Relaxed structures: SrLaAlO4

In SrLaAlO4, every Sr atom was replaced by Ca, Ba or Pb. Each began in the structure of SrLaAlO4, and the atoms and the lattice relaxed within its symmetry.

SrLaAlO4 (I4mm), relaxed in PBE (GPAW):
{"group": "I4mm", "cell": {"a": 3.805, "c": 12.572}, "sites": [["Al", "2a", 0, 0, 0.9951], ["La", "2a", 0, 0, 0.6415], ["O", "2a", 0, 0, 0.161], ["O", "2a", 0, 0, 0.8362], ["O", "4b", 0, 0.5, 0.0044], ["Sr", "2a", 0, 0, 0.3574]]}

CaLaAlO4 (I4mm), relaxed in PBEsol (VASP):
{"group": "I4mm", "cell": {"a": 3.701, "c": 12.201}, "sites": [["Al", "2a", 0, 0, 0.9907], ["Ca", "2a", 0, 0, 0.3594], ["La", "2a", 0, 0, 0.644], ["O", "2a", 0, 0, 0.1687], ["O", "2a", 0, 0, 0.8354], ["O", "4b", 0, 0.5, 0.0009]]}

CaLaAlO4 (I4mm), relaxed in PBE (GPAW):
{"group": "I4mm", "cell": {"a": 3.746, "c": 12.368}, "sites": [["Al", "2a", 0, 0, 0.9898], ["Ca", "2a", 0, 0, 0.3591], ["La", "2a", 0, 0, 0.644], ["O", "2a", 0, 0, 0.1695], ["O", "2a", 0, 0, 0.8354], ["O", "4b", 0, 0.5, 0.0011]]}

BaLaAlO4 (I4mm), relaxed in PBE (GPAW):
{"group": "I4mm", "cell": {"a": 3.888, "c": 12.902}, "sites": [["Al", "2a", 0, 0, 0.9994], ["Ba", "2a", 0, 0, 0.3542], ["La", "2a", 0, 0, 0.6374], ["O", "2a", 0, 0, 0.1537], ["O", "2a", 0, 0, 0.8373], ["O", "4b", 0, 0.5, 0.009]]}

PbLaAlO4 (I4mm), relaxed in PBE (GPAW):
{"group": "I4mm", "cell": {"a": 3.818, "c": 12.761}, "sites": [["Al", "2a", 0, 0, 0.9931], ["La", "2a", 0, 0, 0.6388], ["O", "2a", 0, 0, 0.1606], ["O", "2a", 0, 0, 0.8392], ["O", "4b", 0, 0.5, 0.0089], ["Pb", "2a", 0, 0, 0.3506]]}

CaLaAlO4 (I4mm), held on the lattice of SrLaAlO4, relaxed in PBEsol (VASP):
{"group": "I4mm", "cell": {"a": 3.755, "c": 12.422}, "sites": [["Al", "2a", 0, 0, 0.9898], ["Ca", "2a", 0, 0, 0.359], ["La", "2a", 0, 0, 0.6433], ["O", "2a", 0, 0, 0.1687], ["O", "2a", 0, 0, 0.8359], ["O", "4b", 0, 0.5, 0.0016]]}

CaLaAlO4 (I4mm), held on the lattice of SrLaAlO4, relaxed in PBE (GPAW):
{"group": "I4mm", "cell": {"a": 3.804, "c": 12.574}, "sites": [["Al", "2a", 0, 0, 0.9889], ["Ca", "2a", 0, 0, 0.3586], ["La", "2a", 0, 0, 0.6432], ["O", "2a", 0, 0, 0.1697], ["O", "2a", 0, 0, 0.836], ["O", "4b", 0, 0.5, 0.0018]]}
